Computed properties of Rb3TeO4F (P-43m)

The starting structure is a calculated one, made by putting other elements into a structure from the Materials Project or the Crystallography Open Database and relaxing it with the learned potential PET-OMat.

HSE06: hybrid DFT (VASP), gave the structure
r2SCAN: meta-GGA DFT (VASP), relaxed for itself
SevenNet-0: machine-learned potential, relaxed for itself

Computing times, on virtual CPUs of a shared Intel Xeon server
Method | k-points | One run
HSE06 (VASP) | 3×3×3 | 6.3 min on 2 CPUs
r2SCAN (VASP) | 5×5×5 | 4.4 min on 1 CPU
mBJ (VASP) | 5×5×5 | 3.3 min on 1 CPU
TASK (VASP) | 5×5×5 | 4.1 min on 1 CPU
DD-PBE0 (VASP) | 3×3×3 | 3.7 min on 2 CPUs
HSE06+BSE (VASP) | 4×4×4 | 7.1 min on 16 CPUs
SevenNet-0 | n/a | under 1 s on 1 CPU
One run is the wall time to compute the 9-atom cell from scratch, at fixed geometry with those k-points, plus any analysis of its bands, orbitals and charges, which differs between methods. One run of DD-PBE0 (VASP) leaves out the run for its permittivity. Semilocal runs correct the energies, forces and stresses of HSE06 (VASP) for a coarse k-mesh, and a single run's time leaves them out. The time of a method with +BSE in its name includes its semilocal bands and screening, but not the run whose gap it borrows.

Spin-orbit coupling is left out of the properties listed below, though the crystal holds Te. Optical values are for the mean permittivity over polarisations, from direct transitions, broadened by 0.1 eV or more, and lack excitons, local fields and phonons. They have a k-mesh of their own (12×12×12), which can leave them a few per cent off. For HSE06 they come from its own bands, often on a coarser mesh. The onset of absorption is not the band gap. In tests on known crystals, it was typically 23% too low in PBEsol and 8% too low in r2SCAN, but 9% too high with the hybrid HSE06. In tests on transparent crystals, the index at 589 nm was typically 11% too high in PBEsol and 6% too high in r2SCAN, and 3 or 4% off with the hybrid HSE06. The HSE06 k-mesh is coarse, which can put its gap about 0.05 eV off.

The crystal is cubic (P-43m). Its primitive cell in extended XYZ format, in Å:
9
Lattice="5.942 0 0 0 5.942 0 0 0 5.942" pbc="T T T"
O 1.046 1.046 1.046
O 1.046 4.896 4.896
O 4.896 4.896 1.046
O 4.896 1.046 4.896
F 2.971 2.971 2.971
Rb 0 2.971 2.971
Rb 2.971 0 2.971
Rb 2.971 2.971 0
Te 0 0 0

At 0 K, PBEsol in the program VASP finds no imaginary vibration at the zone centre, though SevenNet-0 finds a vibration that is very soft or unstable.

Property | HSE06 | r2SCAN | SevenNet-0
Band gap (eV) | 5.13 | 3.68 | n/a
Formation energy (eV/atom) | −1.715 | −1.845 | −1.711
Volume per atom (Å³) | 23.31 | 22.79 | 24.06
Onset of strong absorption (10 per μm), in eV | 5.83 | 4.56 | n/a
Reflectance at 589 nm (%) | 4.5 | 5.8 | n/a
Refractive index at 589 nm | 1.54 | 1.64 | n/a

In HSE06 the gap is direct; the conduction edge is mainly O p and Te s. The hybrid DD-PBE0 in the program VASP disagrees on the band gap, giving 7.64 eV. LDA in the program ABINIT disagrees on the volume per atom, giving 21.04 Å³. Excitons were added by the Bethe-Salpeter equation (HSE06+BSE, in VASP), on r2SCAN bands moved rigidly to the gap of HSE06. In tests, such excitons' binding energies lay 10 to 90% above those of published calculations. The ions are held still. In a polar crystal their screening weakens the real binding, at times severalfold if it is well under 1 eV. HSE06's gap is often 1 to 3 eV too narrow in a wide-gap crystal, and about 1 eV in a thin film, which puts the excitons too low by as much, and an index up to 15% too high. In HSE06+BSE, the lowest direct exciton's binding energy is 2.94 eV, the lowest bright exciton's energy is 3.31 eV and the onset of strong absorption is 3.16 eV. The binding energy counts from the smallest direct gap, and that exciton is dark or weak.